Relaxed structures: In2Ga4AlSb7

Biaxial strain was applied to In2Ga4AlSb7 in the (11-20) plane. Positive strain is tensile. Indices refer to the conventional cell of the ordered crystal (R3m). The atoms and the rest of the lattice relaxed, so that the only stress is the imposed one.

In2Ga4AlSb7 (R3m), relaxed in r2SCAN (VASP):
{"group": "R3m", "cell": {"a": 4.43, "c": 75.997}, "sites": [["Al", "3a", 0, 0, 0.287], ["Ga", "3a", 0, 0, 0.0002], ["Ga", "3a", 0, 0, 0.1435], ["Ga", "3a", 0, 0, 0.7129], ["Ga", "3a", 0, 0, 0.8563], ["In", "3a", 0, 0, 0.4284], ["In", "3a", 0, 0, 0.5719], ["Sb", "3a", 0, 0, 0.0351], ["Sb", "3a", 0, 0, 0.1785], ["Sb", "3a", 0, 0, 0.3223], ["Sb", "3a", 0, 0, 0.4657], ["Sb", "3a", 0, 0, 0.6091], ["Sb", "3a", 0, 0, 0.7478], ["Sb", "3a", 0, 0, 0.8912]]}

In2Ga4AlSb7 (R3m), relaxed in PBEsol (VASP):
{"group": "R3m", "cell": {"a": 4.414, "c": 75.637}, "sites": [["Al", "3a", 0, 0, 0.713], ["Ga", "3a", 0, 0, 0.1437], ["Ga", "3a", 0, 0, 0.2871], ["Ga", "3a", 0, 0, 0.8565], ["Ga", "3a", 0, 0, 0.9999], ["In", "3a", 0, 0, 0.4281], ["In", "3a", 0, 0, 0.5715], ["Sb", "3a", 0, 0, 0.1088], ["Sb", "3a", 0, 0, 0.2522], ["Sb", "3a", 0, 0, 0.3909], ["Sb", "3a", 0, 0, 0.5343], ["Sb", "3a", 0, 0, 0.6777], ["Sb", "3a", 0, 0, 0.8215], ["Sb", "3a", 0, 0, 0.9648]]}

In2Ga4AlSb7 (R3m), +1.5% biaxial strain in the (11-20) plane, relaxed in r2SCAN (VASP):
{"group": "Cm", "cell": {"a": 7.789, "b": 4.394, "c": 25.845, "beta": 95.77}, "sites": [["Al", "2a", 0.2882, 0, 0.8613], ["Ga", "2a", 0.0004, 0, 0.0007], ["Ga", "2a", 0.1439, 0, 0.4308], ["Ga", "2a", 0.2138, 0.5, 0.1389], ["Ga", "2a", 0.3567, 0.5, 0.5693], ["In", "2a", 0.0741, 0.5, 0.7158], ["In", "2a", 0.4306, 0, 0.2855], ["Sb", "2a", 0.0342, 0, 0.1051], ["Sb", "2a", 0.1082, 0.5, 0.8272], ["Sb", "2a", 0.1772, 0, 0.5354], ["Sb", "2a", 0.247, 0.5, 0.2431], ["Sb", "2a", 0.3209, 0, 0.9666], ["Sb", "2a", 0.3905, 0.5, 0.6735], ["Sb", "2a", 0.4644, 0, 0.3968]]}

In2Ga4AlSb7 (R3m), +1.5% biaxial strain in the (11-20) plane, relaxed in PBEsol (VASP):
{"group": "Cm", "cell": {"a": 7.761, "b": 4.373, "c": 25.721, "beta": 95.77}, "sites": [["Al", "2a", 0.2876, 0, 0.8612], ["Ga", "2a", 0.001, 0, 0.0007], ["Ga", "2a", 0.1443, 0, 0.4307], ["Ga", "2a", 0.2143, 0.5, 0.1389], ["Ga", "2a", 0.3577, 0.5, 0.5691], ["In", "2a", 0.0736, 0.5, 0.7158], ["In", "2a", 0.4305, 0, 0.2857], ["Sb", "2a", 0.0344, 0, 0.1053], ["Sb", "2a", 0.1073, 0.5, 0.827], ["Sb", "2a", 0.1778, 0, 0.5354], ["Sb", "2a", 0.2464, 0.5, 0.2432], ["Sb", "2a", 0.321, 0, 0.9667], ["Sb", "2a", 0.3897, 0.5, 0.6734], ["Sb", "2a", 0.4643, 0, 0.3969]]}

In2Ga4AlSb7 (R3m), +3% biaxial strain in the (11-20) plane, relaxed in r2SCAN (VASP):
{"group": "Cm", "cell": {"a": 7.904, "b": 4.362, "c": 26.227, "beta": 95.77}, "sites": [["Al", "2a", 0.2114, 0.5, 0.1385], ["Ga", "2a", 0.1427, 0, 0.4305], ["Ga", "2a", 0.2847, 0, 0.8609], ["Ga", "2a", 0.3559, 0.5, 0.5689], ["Ga", "2a", 0.4988, 0.5, 0.9992], ["In", "2a", 0.0677, 0.5, 0.7144], ["In", "2a", 0.4249, 0, 0.2841], ["Sb", "2a", 0.0368, 0.5, 0.6034], ["Sb", "2a", 0.111, 0, 0.3266], ["Sb", "2a", 0.1798, 0.5, 0.0337], ["Sb", "2a", 0.2539, 0, 0.757], ["Sb", "2a", 0.3237, 0.5, 0.4647], ["Sb", "2a", 0.3931, 0, 0.173], ["Sb", "2a", 0.4658, 0.5, 0.8951]]}

In2Ga4AlSb7 (R3m), +3% biaxial strain in the (11-20) plane, relaxed in PBEsol (VASP):
{"group": "Cm", "cell": {"a": 7.876, "b": 4.334, "c": 26.101, "beta": 95.77}, "sites": [["Al", "2a", 0.2886, 0, 0.8615], ["Ga", "2a", 0.0018, 0, 0.0009], ["Ga", "2a", 0.1449, 0, 0.4309], ["Ga", "2a", 0.2154, 0.5, 0.1391], ["Ga", "2a", 0.3585, 0.5, 0.5694], ["In", "2a", 0.0752, 0.5, 0.7161], ["In", "2a", 0.4324, 0, 0.286], ["Sb", "2a", 0.0337, 0, 0.105], ["Sb", "2a", 0.1062, 0.5, 0.8268], ["Sb", "2a", 0.1768, 0, 0.5351], ["Sb", "2a", 0.2452, 0.5, 0.243], ["Sb", "2a", 0.3201, 0, 0.9665], ["Sb", "2a", 0.3881, 0.5, 0.6732], ["Sb", "2a", 0.4631, 0, 0.3966]]}

In2Ga4AlSb7 (R3m), +4.5% biaxial strain in the (11-20) plane, relaxed in r2SCAN (VASP):
{"group": "Cm", "cell": {"a": 8.019, "b": 4.334, "c": 26.608, "beta": 95.77}, "sites": [["Al", "2a", 0.2105, 0.5, 0.1383], ["Ga", "2a", 0.1415, 0, 0.4304], ["Ga", "2a", 0.286, 0, 0.8606], ["Ga", "2a", 0.3552, 0.5, 0.569], ["Ga", "2a", 0.4972, 0.5, 0.9989], ["In", "2a", 0.0668, 0.5, 0.7143], ["In", "2a", 0.4237, 0, 0.284], ["Sb", "2a", 0.0373, 0.5, 0.6037], ["Sb", "2a", 0.1122, 0, 0.3268], ["Sb", "2a", 0.1792, 0.5, 0.0338], ["Sb", "2a", 0.2554, 0, 0.7571], ["Sb", "2a", 0.3237, 0.5, 0.465], ["Sb", "2a", 0.3934, 0, 0.1731], ["Sb", "2a", 0.4677, 0.5, 0.8951]]}

In2Ga4AlSb7 (R3m), +4.5% biaxial strain in the (11-20) plane, relaxed in PBEsol (VASP):
{"group": "Cm", "cell": {"a": 7.99, "b": 4.299, "c": 26.481, "beta": 95.77}, "sites": [["Al", "2a", 0.2897, 0, 0.8618], ["Ga", "2a", 0.0023, 0, 0.0011], ["Ga", "2a", 0.1454, 0, 0.431], ["Ga", "2a", 0.2161, 0.5, 0.1392], ["Ga", "2a", 0.3591, 0.5, 0.5695], ["In", "2a", 0.0768, 0.5, 0.7164], ["In", "2a", 0.4339, 0, 0.2861], ["Sb", "2a", 0.0329, 0, 0.1048], ["Sb", "2a", 0.1056, 0.5, 0.8267], ["Sb", "2a", 0.1759, 0, 0.5349], ["Sb", "2a", 0.2439, 0.5, 0.2427], ["Sb", "2a", 0.3194, 0, 0.9663], ["Sb", "2a", 0.3866, 0.5, 0.6731], ["Sb", "2a", 0.4623, 0, 0.3964]]}

In2Ga4AlSb7 (R3m), +4.5% biaxial strain in the (11-20) plane, other dimensions held, relaxed in r2SCAN (VASP):
{"group": "Cm", "cell": {"a": 8.019, "b": 4.43, "c": 26.608, "beta": 95.77}, "sites": [["Al", "2a", 0.288, 0, 0.8615], ["Ga", "2a", 0.0001, 0, 0.001], ["Ga", "2a", 0.1449, 0, 0.4308], ["Ga", "2a", 0.2137, 0.5, 0.1394], ["Ga", "2a", 0.3587, 0.5, 0.5695], ["In", "2a", 0.0748, 0.5, 0.7156], ["In", "2a", 0.4314, 0, 0.2852], ["Sb", "2a", 0.0333, 0, 0.1051], ["Sb", "2a", 0.1071, 0.5, 0.827], ["Sb", "2a", 0.1783, 0, 0.5352], ["Sb", "2a", 0.2459, 0.5, 0.2433], ["Sb", "2a", 0.3199, 0, 0.9664], ["Sb", "2a", 0.3894, 0.5, 0.6736], ["Sb", "2a", 0.4645, 0, 0.3964]]}

In2Ga4AlSb7 (R3m), +4.5% biaxial strain in the (11-20) plane, other dimensions held, relaxed in PBEsol (VASP):
{"group": "Cm", "cell": {"a": 7.99, "b": 4.414, "c": 26.481, "beta": 95.77}, "sites": [["Al", "2a", 0.2114, 0.5, 0.1386], ["Ga", "2a", 0.1421, 0, 0.4305], ["Ga", "2a", 0.2852, 0, 0.8608], ["Ga", "2a", 0.3554, 0.5, 0.5692], ["Ga", "2a", 0.4985, 0.5, 0.9991], ["In", "2a", 0.0684, 0.5, 0.7144], ["In", "2a", 0.4255, 0, 0.2842], ["Sb", "2a", 0.0362, 0.5, 0.6034], ["Sb", "2a", 0.1116, 0, 0.3264], ["Sb", "2a", 0.1793, 0.5, 0.0336], ["Sb", "2a", 0.2546, 0, 0.7567], ["Sb", "2a", 0.3229, 0.5, 0.4648], ["Sb", "2a", 0.3928, 0, 0.1732], ["Sb", "2a", 0.466, 0.5, 0.8949]]}
